Computed properties of GePTe3 (P21/m)

This crystal was derived from GeSbTe3 (P21/m) by replacing Sb by P.

We optimised the atoms and lattice with plane-wave r2SCAN+rVV10 in VASP, keeping the symmetry. We then ran the hybrid HSE06 (VASP) and revTPSS (VASP) on the result. For comparison we relaxed it with rev-vdW-DF2 (VASP).

Computing times, on virtual CPUs of a shared Intel Xeon server
Method | k-points | One run
r2SCAN+rVV10 (VASP) | 4×7×3 | 4.4 min on 2 CPUs
rev-vdW-DF2 (VASP) | 4×7×3 | 2.1 min on 4 CPUs
revTPSS (VASP) | 4×7×3 | 7.2 min on 1 CPU
MS-B86bl (VASP) | 4×7×3 | 7.4 min on 1 CPU
HSE06 (VASP) | 6×8×4 | 36 min on 16 CPUs
One run is the wall time to compute the 10-atom cell from scratch, at fixed geometry with those k-points, plus any analysis of its bands, orbitals and charges, which differs between methods. HSE06 (VASP) takes its exact exchange from every second k-point along each axis.

The formation energy's elemental references include orthorhombic P. HSE06 tends to make a metal's bands too wide and its moments too large, so a GGA is often nearer to measurement. The density of states is a broadened average over interpolated bands, and can be 20% or more from the value at the Fermi level itself.

Monoclinic, P21/m (No. 11), with a = 6.741 Å, b = 3.974 Å, c = 10.014 Å, β = 90.2°
Ge 2e (0.086, 3/4, 0.1708)
P 2e (0.596, 1/4, 0.1983)
Te 2e (0.079, 3/4, 0.6609), 2e (0.571, 1/4, 0.6569), 2e (0.737, 3/4, 0.0064)

In r2SCAN+rVV10 it is unstable against its elements.

Property | r2SCAN+rVV10 | HSE06 | rev-vdW-DF2 | revTPSS
Formation energy (eV/atom) | 0.088 | n/a | 0.053 | n/a
Volume per atom (Å³) | 26.83 | n/a | 26.80 | n/a
Density of states within 0.4 eV of E_F (states/eV per atom) | 0.41 | 0.33 | 0.48 | 0.45

It has no band gap in r2SCAN+rVV10, and the states at the Fermi level are mainly Te p. It has none in HSE06 either.